Relaxed structures: Li2CO3

One point defect at a time was put into Li2CO3: Li vacancy; O vacancy (3-fold site). The perfect cell has 36 atoms. Its lattice was held, and the atoms relaxed.

A neutral Li vacancy in Li2CO3 (C2/c), 36-atom cell, spin-polarized, relaxed in PBE (VASP):
35
Lattice="-2.5254 0 5.7936 5.8469 0 5.7186 -4.1862 7.5236 0.0375" pbc="T T T"
O -0.743 3.269 1.45
O 0.517 0.278 1.857
Li -3.397 4.766 2.054
Li 0.872 0.295 3.835
O 1.211 2.221 3.908
O -2.957 4.69 4.011
O -1.862 1.623 4.35
C 2.28 2.871 4.283
C -1.882 5.366 4.329
O -1.892 6.647 4.299
C -1.861 0.334 4.418
O 3.33 2.208 4.691
O -0.795 4.73 4.672
Li 3.735 0.257 4.8
Li -0.448 2.819 4.8
O -4.943 7.235 4.803
Li -4.648 5.284 4.879
O 4.296 0.346 6.698
Li 3.642 2.13 6.712
Li -0.437 4.871 6.655
O -0.074 2.902 6.808
Li -4.487 7.195 6.796
O -4.264 5.245 6.873
O 1.002 0.97 7.129
C 0.987 2.237 7.189
C -3.213 4.552 7.228
C 1.091 7.19 7.201
O 1.034 5.907 7.263
O 2.036 2.88 7.621
O -2.126 5.158 7.566
Li -1.732 2.23 7.722
Li -1.656 5.361 9.472
Li 2.505 2.75 9.61
O -1.26 7.185 9.918
O -0.232 4.155 10.044

A neutral O vacancy (3-fold site) in Li2CO3 (C2/c), 36-atom cell, relaxed in PBE (VASP):
35
Lattice="-2.5254 0 5.7936 5.8469 0 5.7186 -4.1862 7.5236 0.0375" pbc="T T T"
O -0.631 3.403 1.448
O 0.44 0.298 1.821
Li -3.357 4.777 2.002
Li 0.913 0.101 3.805
Li 0.874 5.26 3.801
O 1.221 2.101 3.946
O -2.943 4.871 3.985
C -1.894 0.334 4.345
O -1.894 1.619 4.345
C 2.292 2.76 4.308
C -1.894 5.584 4.345
O 3.363 2.101 4.669
O -0.845 4.871 4.706
O -5.008 7.197 4.741
Li 3.671 0.101 4.81
Li -0.464 2.803 4.817
Li -4.662 5.26 4.89
Li 3.784 2.231 6.662
Li -0.431 4.777 6.688
Li -4.585 7.271 6.72
O 4.145 0.298 6.794
O -0.039 2.846 6.822
O -4.221 5.343 6.86
O 1.029 0.907 7.205
C 1.029 2.195 7.205
C -3.157 4.691 7.242
O 1.029 5.885 7.205
C 1.029 7.168 7.205
O 2.097 2.846 7.587
O -2.092 5.343 7.624
Li -1.725 2.231 7.747
Li -1.728 7.271 7.764
Li 2.523 2.803 9.592
O -1.305 7.197 9.743
O -0.233 4.049 10.101
